Orthorhombic ZnHg2TeSe2 from first principles

This crystal was built from MgHg2SSe2 (Cmc21) by replacing Mg by Zn, then replacing S by Te.

How was it computed?
r2SCAN: meta-GGA DFT (VASP), gave the structure
G0W0@r2SCAN: many-body GW (VASP), at the r2SCAN geometry
PBEsol: plane-wave DFT (VASP), relaxed for itself

Computing times, on virtual CPUs of a shared Intel Xeon server
Method | k-points | One run
r2SCAN (VASP) | 4×4×4 | 4.3 min on 6 CPUs
PBEsol (VASP) | 4×4×4 | 4.5 min on 1 CPU
r2SCANh (VASP) | 3×3×2 | 5.3 min on 12 CPUs
HSE06 (VASP) | 3×3×2 | 4.4 min on 12 CPUs
G0W0@r2SCAN (VASP) | 2×2×2 | 39 min on 16 CPUs
evGW0@r2SCAN (VASP) | 2×2×2 | 40 min on 16 CPUs
One run is the wall time to compute the 12-atom cell from scratch, at fixed geometry with those k-points, plus any analysis of its bands, orbitals and charges, which differs between methods.

The G0W0@r2SCAN gap is rough, as its basis and k-mesh aren't fully converged. Spin-orbit coupling is left out of the properties listed below, though the crystal holds Hg and Te.

Where are the atoms?
{"space_group": "Cmc21 (No. 36)", "abc_angstrom": [12.905, 7.545, 7.163], "angles": [90, 90, 90], "sites": [["Zn", "4a", 0, 0.1822, 0.9668], ["Te", "4a", 0, 0.147, 0.3362], ["Se", "8b", 0.3397, 0.1718, 0.3708], ["Hg", "8b", 0.1656, 0.3355, 0.496]]}

Zn has 2 Se at 2.44 and 2 Te at 2.65 to 2.66 Å; Hg has 3 Se at 2.69 to 2.72 and 1 Te at 2.81 Å.

What does the calculation predict?
Band gap (eV): r2SCAN gives 0.16, G0W0@r2SCAN gives 0.41, PBEsol gives 0.00
Formation energy (eV/atom): r2SCAN gives −0.378, PBEsol gives −0.291
Volume per atom (Å³): r2SCAN gives 29.06, PBEsol gives 28.42

The r2SCAN gap is so narrow that the bands may be crossed or inverted. The self-consistent evGW0@r2SCAN in the program VASP gives a band gap of 0.47 eV.

What is known of its stability?
At 0 K, the machine-learned potential MACE-MPA-0 finds no imaginary vibration at the zone centre.